CdZnAl3InO8 (Cm)

CdZnAl3InO8 was built from CdZnIn4O8 (R3m) by replacing 75% of the In by Al in an ordered pattern.

Method
The geometry is from HSE06 (our DFT code, 420 eV cutoff) under symmetry constraints. Values from r2SCAN (our DFT code) and the machine-learned potential SevenNet-l3i5 follow a separate relaxation.

Computing times, on virtual CPUs of a shared AMD EPYC server
Method | k-points | One run
HSE06 (our DFT code) | 4×4×4 | 1.9 min on 2 CPUs
r2SCAN (our DFT code) | 5×5×5 | 91 s on 1 CPU
r2SCAN+rVV10 (our DFT code) | 5×5×5 | 1.8 min on 2 CPUs
Hartree-Fock (our DFT code) | 3×3×3 | 2.2 min on 1 CPU
HSE06+BSE (VASP) | 5×5×5 | not given
SevenNet-l3i5 | n/a | under 1 s on 1 CPU
One run is the wall time to compute the 14-atom cell from scratch, at fixed geometry with those k-points, plus any analysis of its bands, orbitals and charges, which differs between methods. Semilocal runs correct the energies, forces and stresses of HSE06 (our DFT code) and Hartree-Fock (our DFT code) for a coarse k-mesh, and a single run's time leaves them out. The time of a method with +BSE in its name includes its semilocal bands and screening, but not the run whose gap it borrows.

Properties
Property | HSE06 | r2SCAN | SevenNet-l3i5
Band gap (eV) | 3.49 | 2.36 | n/a
Formation energy (eV/atom) | −2.215 | −2.375 | −2.120
Volume per atom (Å³) | 10.85 | 10.86 | 11.30
Bulk modulus (GPa) | n/a | n/a | 159

In HSE06 the gap is direct. Hartree-Fock typically makes a semiconductor's gap 5.9 eV too wide. Hartree-Fock in our DFT code disagrees on the band gap, giving 12.44 eV. Excitons were added by the Bethe-Salpeter equation (HSE06+BSE, in VASP), on r2SCAN bands moved rigidly to the gap of HSE06. The equation's k-mesh and limited bands can put its refractive index 5% off, or 10% near the absorption edge. HSE06's gap is often 1 to 3 eV too narrow in a wide-gap crystal, and about 1 eV in a thin film, which puts the excitons too low by as much, and an index up to 15% too high. In HSE06+BSE, the mean refractive index at 589 nm is 1.95.

Stability
At 0 K, HSE06 finds no imaginary vibration at the zone centre, though Hartree-Fock in our DFT code finds it unstable, with imaginary vibration at the zone centre (down to 81i cm⁻¹). Its HSE06 energy of mixing from CdZnIn4O8 and CdZnAl4O8 in the R3m structure is +57 meV/atom.

Structure
The crystal is monoclinic (Cm). Its primitive cell in POSCAR format:
CdZnAl3InO8
1.0
2.9659 -1.7373 4.8666
0 3.5192 4.8828
-2.9659 -1.7373 4.8666
O Zn Cd Al In
8 1 1 3 1
Direct
0.1313 0.1716 0.1313
0.6368 0.611 0.6368
0.6371 0.1342 0.6371
0.6535 0.6117 0.1411
0.1411 0.6117 0.6535
0.1351 0.5787 0.1351
0.1133 0.17 0.5781
0.5781 0.17 0.1133
0.3795 0.3767 0.3795
0.0038 0.9982 0.0038
0.7638 0.7483 0.7638
0.37 0.3771 0.8936
0.8936 0.3771 0.37
0.3806 0.8811 0.3806